Relaxed structures: YS

In YS, every S atom was replaced by Se, Sb or Bi. Each began in the structure of YS, and the atoms and the lattice relaxed within its symmetry.

YS (Fm-3m), relaxed in PW91 (Quantum ESPRESSO):
{"group": "Fm-3m", "cell": {"a": 5.531}, "sites": [["S", "4a", 0, 0, 0], ["Y", "4b", 0, 0, 0.5]]}

YSb (Fm-3m), relaxed in SCAN (GPAW):
{"group": "Fm-3m", "cell": {"a": 6.179}, "sites": [["Sb", "4a", 0, 0, 0], ["Y", "4b", 0, 0, 0.5]]}

YBi (Fm-3m), relaxed in PW91 (Quantum ESPRESSO):
{"group": "Fm-3m", "cell": {"a": 6.328}, "sites": [["Bi", "4a", 0, 0, 0], ["Y", "4b", 0, 0, 0.5]]}

YBi (Fm-3m), relaxed in SCAN (GPAW):
{"group": "Fm-3m", "cell": {"a": 6.278}, "sites": [["Bi", "4a", 0, 0, 0], ["Y", "4b", 0, 0, 0.5]]}

YSe (Fm-3m), held on the lattice of YS, relaxed in SCAN (GPAW):
{"group": "Fm-3m", "cell": {"a": 5.518}, "sites": [["Se", "4a", 0, 0, 0], ["Y", "4b", 0, 0, 0.5]]}

YSe (Fm-3m), held on the lattice of YS, relaxed in LDA (CP2K):
{"group": "Fm-3m", "cell": {"a": 5.401}, "sites": [["Se", "4a", 0, 0, 0], ["Y", "4b", 0, 0, 0.5]]}
